Relaxed structures: BeAg2SnTe3S

In BeAg2SnTe3S, every Sn atom was replaced by Si or Ge. Each began in the structure of BeAg2SnTe3S, and the atoms and the lattice relaxed within its symmetry.

BeAg2SnTe3S (P1), relaxed in LDA (GPAW):
8
Lattice="-3.0312 3.0521 5.7874 3.0304 -2.9048 5.705 3.0296 2.9032 -5.7053" pbc="T T T"
Te 1.68 1.6 -1.245
Te 4.386 1.569 1.313
Ag 2.892 0.123 3.035
Sn 0.078 2.905 2.953
S 1.357 1.412 4.46
Be 0.151 0.222 5.632
Ag 2.897 2.93 5.693
Te -1.327 1.515 7.053

BeAg2SnTe3S (P1), relaxed in rSCAN (VASP):
8
Lattice="-3.1255 3.1483 5.8431 3.1354 -2.9733 5.7535 3.1265 2.9742 -5.7481" pbc="T T T"
Te 1.778 1.634 -1.26
Te 4.562 1.654 1.338
Sn 0.075 3.001 2.986
Ag 2.989 0.144 3.072
S 1.344 1.475 4.493
Be 0.165 0.24 5.672
Ag 3.002 3.005 5.756
Te -1.366 1.531 7.135

BeAg2SiTe3S (P1), relaxed in r2SCAN (VASP):
8
Lattice="-3.1105 3.1137 5.5338 3.0944 -2.9076 5.4177 3.1148 2.9121 -5.4263" pbc="T T T"
Te 1.891 1.472 -1.25
Te 1.613 4.339 1.4
Ag 2.99 0.131 2.875
Si 0.098 2.949 2.869
S 1.207 1.573 4.132
Be 0.119 0.262 5.366
Ag 2.93 3.003 5.4
Te 1.539 -1.154 6.785

BeAg2SiTe3S (P1), relaxed in LDA (GPAW):
8
Lattice="-3.0031 3.0049 5.5279 2.9781 -2.829 5.4195 3.0135 2.8399 -5.4335" pbc="T T T"
Te 1.781 1.449 -1.247
Te 1.573 4.248 1.38
Ag 2.88 0.131 2.877
Si 0.1 2.853 2.852
S 1.218 1.498 4.141
Be 0.112 0.243 5.371
Ag 2.826 2.904 5.383
Te 1.453 -1.174 6.774

BeAg2SiTe3S (P1), relaxed in rSCAN (VASP):
8
Lattice="-3.1082 3.1123 5.5373 3.0918 -2.9044 5.4198 3.1123 2.9088 -5.4286" pbc="T T T"
Te 1.89 1.473 -1.251
Te 1.614 4.335 1.401
Ag 2.984 0.134 2.877
Si 0.098 2.946 2.871
S 1.206 1.572 4.136
Be 0.121 0.264 5.367
Ag 2.926 3 5.404
Te 1.536 -1.153 6.787

BeAg2GeTe3S (P1), relaxed in PBEsol (VASP):
8
Lattice="-3.0565 3.0676 5.6471 3.0446 -2.8788 5.5389 3.0635 2.8862 -5.5455" pbc="T T T"
Te 1.802 1.501 -1.229
Te 1.636 4.365 1.371
Ge 0.095 2.911 2.891
Ag 2.934 0.112 2.967
S 1.287 1.494 4.268
Be 0.137 0.267 5.478
Ag 2.873 2.965 5.515
Te 1.436 -1.219 6.893

BeAg2GeTe3S (P1), relaxed in r2SCAN (VASP):
8
Lattice="-3.1101 3.1209 5.6333 3.1047 -2.9239 5.5264 3.1148 2.9288 -5.5293" pbc="T T T"
Te 1.858 1.517 -1.239
Te 1.657 4.399 1.386
Ge 0.089 2.964 2.893
Ag 2.989 0.121 2.952
S 1.268 1.536 4.253
Be 0.141 0.266 5.461
Ag 2.94 3.008 5.513
Te 1.493 -1.21 6.882

BeAg2GeTe3S (P1), relaxed in LDA (GPAW):
8
Lattice="-3.0095 3.0181 5.6127 2.9946 -2.8483 5.5122 3.0154 2.8546 -5.5206" pbc="T T T"
Te 1.755 1.488 -1.235
Te 1.61 4.307 1.36
Ag 2.883 0.111 2.941
Ge 0.09 2.867 2.871
S 1.28 1.464 4.25
Be 0.131 0.249 5.452
Ag 2.838 2.921 5.485
Te 1.408 -1.225 6.856

BeAg2GeTe3S (P1), relaxed in rSCAN (VASP):
8
Lattice="-3.1087 3.1194 5.6397 3.1027 -2.9228 5.5325 3.1126 2.9269 -5.5357" pbc="T T T"
Te 1.854 1.519 -1.241
Te 1.66 4.396 1.388
Ge 0.087 2.963 2.895
Ag 2.983 0.129 2.957
S 1.266 1.532 4.261
Be 0.142 0.266 5.466
Ag 2.939 3 5.52
Te 1.491 -1.212 6.886

BeAg2GeTe3S (P1), held on the lattice of BeAg2SnTe3S, relaxed in HSE06 (VASP):
8
Lattice="-3.1305 3.1596 5.8276 3.1418 -2.9733 5.7332 3.1314 2.9741 -5.7271" pbc="T T T"
Te 1.887 1.531 -1.29
Te 1.659 4.419 1.446
Ag 3.039 0.103 3.009
Ge 0.085 3.003 3.007
S 1.254 1.567 4.394
Be 0.148 0.267 5.641
Ag 2.979 3.041 5.769
Te 1.526 -1.195 7.139

BeAg2GeTe3S (P1), held on the lattice of BeAg2SnTe3S, relaxed in PBEsol (VASP):
8
Lattice="-3.0779 3.1009 5.8351 3.08 -2.9375 5.7464 3.0762 2.9358 -5.7451" pbc="T T T"
Te 1.798 1.52 -1.288
Te 1.64 4.409 1.425
Ag 2.965 0.112 3.047
Ge 0.091 2.943 2.997
S 1.295 1.511 4.414
Be 0.149 0.256 5.664
Ag 2.911 2.978 5.738
Te 1.466 -1.25 7.141

BeAg2GeTe3S (P1), held on the lattice of BeAg2SnTe3S, relaxed in r2SCAN (VASP):
8
Lattice="-3.1262 3.1489 5.8418 3.1377 -2.9754 5.7539 3.1281 2.9773 -5.7477" pbc="T T T"
Te 1.863 1.531 -1.296
Te 1.66 4.441 1.446
Ag 3.029 0.113 3.039
Ge 0.09 2.993 3.008
S 1.274 1.552 4.41
Be 0.153 0.263 5.663
Ag 2.973 3.025 5.76
Te 1.521 -1.228 7.16

BeAg2GeTe3S (P1), held on the lattice of BeAg2SnTe3S, relaxed in LDA (GPAW):
8
Lattice="-3.0317 3.0529 5.7874 3.03 -2.9053 5.7044 3.0296 2.9033 -5.7051" pbc="T T T"
Te 1.75 1.507 -1.288
Te 1.613 4.357 1.41
Ag 2.915 0.11 3.018
Ge 0.088 2.901 2.968
S 1.291 1.481 4.384
Be 0.143 0.241 5.626
Ag 2.874 2.937 5.688
Te 1.437 -1.256 7.086

BeAg2GeTe3S (P1), held on the lattice of BeAg2SnTe3S, relaxed in rSCAN (VASP):
8
Lattice="-3.1253 3.1485 5.8439 3.1357 -2.9731 5.7543 3.1266 2.9744 -5.7487" pbc="T T T"
Te 1.861 1.532 -1.297
Te 1.661 4.438 1.446
Ag 3.023 0.116 3.039
Ge 0.09 2.991 3.009
S 1.274 1.549 4.415
Be 0.155 0.265 5.663
Ag 2.971 3.023 5.761
Te 1.518 -1.228 7.16
